Crystal record: Cu3NbO4 (I-42m)

The starting structure is a calculated one from the Open Quantum Materials Database.

r2SCAN: meta-GGA DFT (our DFT code), gave the structure
mBJ: DFT with a model potential (VASP), at the r2SCAN geometry
PBEsol: plane-wave DFT (our DFT code), relaxed for itself
RPA@r2SCAN: random-phase approximation (VASP), at the r2SCAN geometry

Computing times, on virtual CPUs of a shared Intel Xeon server
Method | k-points | One run
r2SCAN (our DFT code) | 8×8×8 | 93 s on 1 CPU
r2SCAN (VASP) | 8×8×8 | not given
PBEsol (our DFT code) | 8×8×8 | 45 s on 1 CPU
MS1 (VASP) | 8×8×8 | not given
mBJ (VASP) | 8×8×8 | not given
HSE06 (our DFT code) | 4×4×4 | 2.1 min on 1 CPU
RPA@r2SCAN (VASP) | n/a | not given
One run is the wall time to compute the 8-atom cell from scratch, at fixed geometry with those k-points, plus any analysis of its bands, orbitals and charges, which differs between methods. Semilocal runs correct the energies, forces and stresses of HSE06 (our DFT code) for a coarse k-mesh, and a single run's time leaves them out. The RPA's time for a cell covers about twenty starts of its program, on the primitive cell and several k-meshes, which count as one run.

A machine-learned potential finds that this structure, once disturbed, distorts and gains at least 35 meV per atom. The RPA's numerical error is about 5 meV per atom in a crystal with a clear gap and 15 in one without, or at times three times that, so it doesn't resolve smaller differences.

The crystal is tetragonal (I-42m). Its primitive cell in fractional coordinates:
a, b, c = 5.629, 5.629, 5.629 Å; α, β, γ = 131.2°, 131.2°, 71.5°
O 0.1468 0.6163 0
O 0.3837 0.3837 0.5305
O 0.6163 0.1468 0
O 0.8532 0.8532 0.4695
Cu 0 0 0
Cu 0.25 0.75 0.5
Cu 0.75 0.25 0.5
Nb 0.5 0.5 0

Nb has 4 O at 1.89 Å; Cu has 4 O at 2.04 to 2.05 Å.

Property | Method and value
Band gap (eV) | r2SCAN gives 0.00, mBJ gives 0.60, PBEsol gives 0.00
Formation energy (eV/atom) | r2SCAN gives −1.348, PBEsol gives −1.209, RPA@r2SCAN gives −1.324
Volume per atom (Å³) | r2SCAN gives 12.35, PBEsol gives 12.08
Harmonic-mean electron mass (m_e) | mBJ gives 0.573
Highest TO phonon at Γ (cm⁻¹) | PBEsol gives 682

It has no band gap in r2SCAN.

At 0 K, PBEsol finds it unstable, with imaginary vibration at the zone centre (down to 84i cm⁻¹).